Relaxed structures: MgZn2O3

Hydrostatic pressure was applied to MgZn2O3. The atoms and the lattice relaxed at each pressure.

MgZn2O3 (P3m1), relaxed in PBE (Quantum ESPRESSO):
{"group": "P3m1", "cell": {"a": 3.27, "c": 7.97}, "sites": [["Mg", "1a", 0, 0, 0.0029], ["O", "1a", 0, 0, 0.7524], ["O", "1b", "1/3", "2/3", 0.4158], ["O", "1c", "2/3", "1/3", 0.0807], ["Zn", "1b", "1/3", "2/3", 0.6666], ["Zn", "1c", "2/3", "1/3", 0.3316]]}

MgZn2O3 (P3m1), at 2 GPa, relaxed in PBE (Quantum ESPRESSO):
{"group": "P3m1", "cell": {"a": 3.254, "c": 7.928}, "sites": [["Mg", "1a", 0, 0, 0.0029], ["O", "1a", 0, 0, 0.7524], ["O", "1b", "1/3", "2/3", 0.4158], ["O", "1c", "2/3", "1/3", 0.0805], ["Zn", "1b", "1/3", "2/3", 0.6667], ["Zn", "1c", "2/3", "1/3", 0.3316]]}

MgZn2O3 (P3m1), at 4 GPa, relaxed in PBE (Quantum ESPRESSO):
{"group": "P3m1", "cell": {"a": 3.239, "c": 7.889}, "sites": [["Mg", "1a", 0, 0, 0.0029], ["O", "1a", 0, 0, 0.7525], ["O", "1b", "1/3", "2/3", 0.4159], ["O", "1c", "2/3", "1/3", 0.0803], ["Zn", "1b", "1/3", "2/3", 0.6669], ["Zn", "1c", "2/3", "1/3", 0.3315]]}

MgZn2O3 (P3m1), at 6 GPa, relaxed in PBE (Quantum ESPRESSO):
{"group": "P3m1", "cell": {"a": 3.224, "c": 7.852}, "sites": [["Mg", "1a", 0, 0, 0.0029], ["O", "1a", 0, 0, 0.7526], ["O", "1b", "1/3", "2/3", 0.4159], ["O", "1c", "2/3", "1/3", 0.0801], ["Zn", "1b", "1/3", "2/3", 0.667], ["Zn", "1c", "2/3", "1/3", 0.3315]]}
